CdCoAl4 (Pmma)

CdCoAl4 was derived from LaCoAl4 (Pmma) by replacing La by Cd.

We optimised the atoms and lattice with plane-wave PBEsol in VASP, keeping the symmetry. For comparison we relaxed it with the machine-learned potential MACE-MPA-0.

Computing times, on virtual CPUs of a shared server
Method | k-points | One run
PBEsol (VASP) | 4×8×5 | 60 s on 6 CPUs
r2SCAN (VASP) | 4×8×5 | 5 min on 4 CPUs
MACE-MPA-0 | n/a | under 1 s on 1 CPU
One run is the wall time to compute the 12-atom cell from scratch, at fixed geometry with those k-points, plus any analysis of its bands, orbitals and charges, which differs between methods.

The density of states is a broadened average over interpolated bands, and can be 20% or more from the value at the Fermi level itself. The properties listed below are for a state with no moment on Co.

Property | PBEsol | MACE-MPA-0
Formation energy (eV/atom) | −0.188 | −0.182
Volume per atom (Å³) | 16.15 | 16.48
Bulk modulus (GPa) | n/a | 82
Density of states within 0.4 eV of E_F (states/eV per atom) | 0.35 | n/a

It has no band gap in PBEsol, and the states at the Fermi level are mainly Co d and Al p.

At 0 K, MACE-MPA-0 finds no imaginary vibration in a supercell of 48 atoms.

Orthorhombic, Pmma (No. 51), with a = 7.932 Å, b = 3.719 Å, c = 6.567 Å
Al 2a (0, 0, 0), 2f (1/4, 1/2, 0.059), 4j (0.066, 1/2, 0.693)
Co 2e (3/4, 0, 0.192)
Cd 2e (1/4, 0, 0.409)